Al3IrCo3 (P3m1)

Al3IrCo3 was derived from Ru3IrCo3 (P3m1; itself made from Co by substitution) by replacing Ru by Al.

How was it computed?
PBE: plane-wave DFT (VASP), gave the structure
PET-OMat-S: machine-learned potential, relaxed for itself
LDA: all-electron DFT (FLEUR), at the PBE geometry

Computing times, on virtual CPUs of a shared server
Method | k-points | One run
PBE (VASP) | 14×14×1 | not given
LDA (FLEUR) | 14×14×1 | 47 min on 8 CPUs
PET-OMat-S | n/a | under 1 s on 1 CPU
One run is the wall time to compute the 14-atom cell from scratch, at fixed geometry with those k-points, plus any analysis of its bands, orbitals and charges, which differs between methods.

The density of states is a broadened average over interpolated bands, and can be 20% or more from the value at the Fermi level itself. The spins were started parallel, and another order may lie lower.

Where are the atoms?
The crystal is trigonal (P3m1). Its primitive cell in POSCAR format:
Al3IrCo3
1.0
0 1.3536 -2.3446
0 1.3536 2.3446
29.4295 0 0
Co Al Ir
6 6 2
Direct
0.6667 0.3333 0.0495
0.6667 0.3333 0.1802
0.3333 0.6667 0.3965
0.6667 0.3333 0.4614
0.3333 0.6667 0.5265
0.6667 0.3333 0.5908
0.3333 0.6667 0.1144
0.3333 0.6667 0.6561
0.6667 0.3333 0.7377
0.3333 0.6667 0.8209
0.6667 0.3333 0.9042
0.3333 0.6667 0.9858
0.3333 0.6667 0.2497
0.6667 0.3333 0.3264

What does the calculation predict?
Property | Method and value
Formation energy (eV/atom) | PET-OMat-S gives −0.023
Spin moment per atom (μB) | LDA gives 0.51
Volume per atom (Å³) | PET-OMat-S gives 13.43
Bulk modulus (GPa) | PET-OMat-S gives 129
Density of states within 0.4 eV of E_F (states/eV per atom) | LDA gives 0.93

What is known of its stability?
At 0 K, PET-OMat-S finds no imaginary vibration at the zone centre.